Relaxed structures: Sn2GeSiO8

Biaxial strain was applied to Sn2GeSiO8 in the (100) plane. Positive strain is tensile. The atoms and the rest of the lattice relaxed, so that the only stress is the imposed one.

Sn2GeSiO8 (I-4), -0.75% biaxial strain in the (100) plane, relaxed in PBEsol (VASP):
{"group": "C2", "cell": {"a": 6.719, "b": 10.616, "c": 4.721, "beta": 134.53}, "sites": [["Ge", "2b", 0, 0.7532, 0.5], ["O", "4c", 0.173, 0.0785, 0.9228], ["O", "4c", 0.1731, 0.6688, 0.399], ["O", "4c", 0.2224, 0.3315, 0.0452], ["O", "4c", 0.2465, 0.9211, 0.4238], ["Si", "2a", 0, 0.9993, 0], ["Sn", "2a", 0, 0.5005, 0], ["Sn", "2b", 0, 0.2472, 0.5]]}

Sn2GeSiO8 (I-4), +0.75% biaxial strain in the (100) plane, relaxed in PBEsol (VASP):
{"group": "C2", "cell": {"a": 6.729, "b": 10.776, "c": 4.724, "beta": 134.58}, "sites": [["Ge", "2b", 0, 0.247, 0.5], ["O", "4c", 0.1742, 0.3303, 0.4003], ["O", "4c", 0.1744, 0.9225, 0.9243], ["O", "4c", 0.2226, 0.6694, 0.0441], ["O", "4c", 0.2463, 0.0776, 0.4249], ["Si", "2a", 0, 0.0004, 0], ["Sn", "2a", 0, 0.4996, 0], ["Sn", "2b", 0, 0.7534, 0.5]]}

Sn2GeSiO8 (I-4), +1.5% biaxial strain in the (100) plane, relaxed in PBEsol (VASP):
{"group": "C2", "cell": {"a": 6.727, "b": 10.857, "c": 4.69, "beta": 134.13}, "sites": [["Ge", "2b", 0, 0.7561, 0.5], ["O", "4c", 0.1727, 0.6704, 0.9444], ["O", "4c", 0.174, 0.077, 0.4251], ["O", "4c", 0.2205, 0.3301, 0.4026], ["O", "4c", 0.2429, 0.9232, 0.0599], ["Si", "2a", 0, 0.9995, 0], ["Sn", "2a", 0, 0.5006, 0], ["Sn", "2b", 0, 0.2423, 0.5]]}

Sn2GeSiO8 (I-4), +1.5% biaxial strain in the (100) plane, other dimensions held, relaxed in PBEsol (VASP):
{"group": "C2", "cell": {"a": 6.778, "b": 10.857, "c": 4.757, "beta": 134.57}, "sites": [["Ge", "2b", 0, 0.7532, 0.5], ["O", "4c", 0.174, 0.6705, 0.9477], ["O", "4c", 0.1745, 0.0768, 0.4245], ["O", "4c", 0.2224, 0.3298, 0.4014], ["O", "4c", 0.2456, 0.9234, 0.0663], ["Si", "2a", 0, 0.9998, 0], ["Sn", "2a", 0, 0.5002, 0], ["Sn", "2b", 0, 0.2458, 0.5]]}
